Relaxed structures: TaNbC

In TaNbC, a fraction x of the Nb atoms was replaced by Hf. Every composition used one cell of 12 atoms with 4 of these sites, and the atoms and the lattice relaxed.

TaNbC (P-1), relaxed in PBEsol (our DFT code):
{"group": "P-1", "cell": {"a": 3.102, "b": 5.377, "c": 5.829, "alpha": 62.54, "beta": 74.58, "gamma": 89.99}, "sites": [["C", "2i", 0.2506, 0.2525, 0.4989], ["Nb", "2i", 0.3751, 0.0421, 0.2493], ["Ta", "2i", 0.1241, 0.4574, 0.7522]]}

TaNbC (P-1), relaxed in vdW-DF2 (VASP):
{"group": "P-1", "cell": {"a": 3.183, "b": 5.518, "c": 5.968, "alpha": 117.52, "beta": 105.45, "gamma": 90.02}, "sites": [["C", "2i", 0.2507, 0.2534, 0.5015], ["Nb", "2i", 0.3763, 0.043, 0.7525], ["Ta", "2i", 0.1229, 0.4564, 0.2458]]}

TaNbC (P-1), relaxed in r2SCAN (our DFT code):
{"group": "P-1", "cell": {"a": 3.12, "b": 5.411, "c": 5.861, "alpha": 62.54, "beta": 74.57, "gamma": 89.99}, "sites": [["C", "2i", 0.2507, 0.2533, 0.4986], ["Nb", "2i", 0.3755, 0.0425, 0.2484], ["Ta", "2i", 0.1242, 0.4576, 0.7521]]}

TaNbC (P-1), relaxed in HSE06 (our DFT code):
{"group": "P-1", "cell": {"a": 3.108, "b": 5.389, "c": 5.844, "alpha": 62.58, "beta": 74.6, "gamma": 90.0}, "sites": [["C", "2i", 0.2505, 0.2519, 0.499], ["Nb", "2i", 0.3747, 0.0415, 0.2499], ["Ta", "2i", 0.1245, 0.4578, 0.7517]]}

Ta4HfNb3C4 (P1), relaxed in r2SCAN (our DFT code):
12
Lattice="-3.0879 1.569 -4.7846 -5.6822 -1.5639 -0.0091 -0.0036 6.2687 -0.0001" pbc="T T T"
Nb -4.624 3.135 -4.584
Hf -4.569 6.276 -4.561
C -6.597 0.003 -3.568
C -6.582 3.139 -3.58
Ta -2.863 1.574 -2.588
Ta -2.859 4.695 -2.582
Ta -5.911 1.577 -2.21
Ta -5.916 4.702 -2.206
C -2.197 0.017 -1.229
C -2.193 3.12 -1.225
Nb -4.181 -0.001 -0.22
Nb -4.147 3.137 -0.21

Ta4HfNb3C4 (P1), relaxed in HSE06 (our DFT code):
12
Lattice="-3.0842 1.5626 -4.7728 -5.6727 -1.5623 -0.0123 -0.0003 6.2502 0.0001" pbc="T T T"
Nb -4.626 3.122 -4.581
Hf -4.56 6.254 -4.552
C -6.589 0 -3.566
C -6.568 3.126 -3.58
Ta -2.859 1.569 -2.584
Ta -2.848 4.68 -2.576
Ta -5.904 1.567 -2.207
Ta -5.906 4.685 -2.202
C -2.196 0.019 -1.223
C -2.19 3.107 -1.219
Nb -4.168 -0.001 -0.216
Nb -4.129 3.126 -0.205

Ta2HfNbC2 (P-1), relaxed in vdW-DF2 (VASP) (doubtful: this method may have relaxed the cell to another structure than the given one):
{"group": "P-1", "cell": {"a": 6.037, "b": 6.058, "c": 6.417, "alpha": 104.99, "beta": 106.02, "gamma": 115.55}, "sites": [["C", "2i", 0.2428, 0.7416, 0.9986], ["C", "2i", 0.2468, 0.7445, 0.4957], ["Hf", "2i", 0.282, 0.0481, 0.8311], ["Nb", "2i", 0.2946, 0.0406, 0.3304], ["Ta", "2i", 0.2121, 0.4652, 0.6699], ["Ta", "2i", 0.2128, 0.462, 0.1726]]}

Ta2HfNbC2 (P-1), relaxed in r2SCAN (our DFT code) (doubtful: this method may have relaxed the cell to another structure than the given one):
{"group": "P-1", "cell": {"a": 5.932, "b": 5.948, "c": 6.295, "alpha": 104.84, "beta": 106.17, "gamma": 115.61}, "sites": [["C", "2i", 0.2423, 0.7412, 0.9986], ["C", "2i", 0.2468, 0.7444, 0.4954], ["Hf", "2i", 0.2826, 0.0476, 0.8305], ["Nb", "2i", 0.295, 0.0397, 0.3298], ["Ta", "2i", 0.2107, 0.4663, 0.6705], ["Ta", "2i", 0.2119, 0.4627, 0.1729]]}

Ta2HfNbC2 (P-1), relaxed in HSE06 (our DFT code) (doubtful: this method may have relaxed the cell to another structure than the given one):
{"group": "P-1", "cell": {"a": 5.927, "b": 5.937, "c": 6.293, "alpha": 105.27, "beta": 105.56, "gamma": 115.81}, "sites": [["C", "2i", 0.2419, 0.741, 0.9992], ["C", "2i", 0.2476, 0.7447, 0.495], ["Hf", "2i", 0.2832, 0.0492, 0.8333], ["Nb", "2i", 0.298, 0.0393, 0.3325], ["Ta", "2i", 0.2083, 0.4655, 0.6677], ["Ta", "2i", 0.2096, 0.4613, 0.1701]]}

Ta4Hf3NbC4 (P1), relaxed in r2SCAN (our DFT code):
12
Lattice="-3.097 1.4975 -4.9077 -5.7378 -1.6916 -0.0492 0.126 6.3083 0.0224" pbc="T T T"
Hf -4.54 2.997 -4.703
Hf -4.511 6.149 -4.696
C -6.643 -0.132 -3.675
C -6.577 2.99 -3.666
Ta -2.85 1.552 -2.615
Ta -2.787 4.713 -2.602
Ta -5.919 1.393 -2.325
Ta -5.875 4.552 -2.333
C -2.134 3.106 -1.286
C -2.092 6.264 -1.256
Nb -4.172 -0.019 -0.216
Hf -4.153 3.119 -0.236

Ta4Hf3NbC4 (P1), relaxed in HSE06 (our DFT code):
12
Lattice="-3.0959 1.4777 -4.9161 -5.7339 -1.7076 -0.0622 0.1479 6.2937 0.0296" pbc="T T T"
Hf -4.532 2.96 -4.721
Hf -4.493 6.106 -4.71
C -6.641 -0.156 -3.692
C -6.564 2.953 -3.68
Ta -2.843 1.543 -2.616
Ta -2.769 4.697 -2.598
Ta -5.91 1.358 -2.341
Ta -5.858 4.508 -2.349
C -2.121 3.09 -1.289
C -2.072 6.241 -1.252
Nb -4.156 -0.024 -0.21
Hf -4.133 3.106 -0.233

TaHfC (P-1), relaxed in PBEsol (our DFT code) (doubtful: the cell's symmetry or starting geometry may have kept it from a lower structure):
{"group": "P-1", "cell": {"a": 3.15, "b": 5.512, "c": 5.927, "alpha": 116.51, "beta": 105.33, "gamma": 90.03}, "sites": [["C", "2i", 0.2512, 0.2605, 0.5025], ["Hf", "2i", 0.378, 0.045, 0.7569], ["Ta", "2i", 0.1301, 0.4704, 0.2594]]}
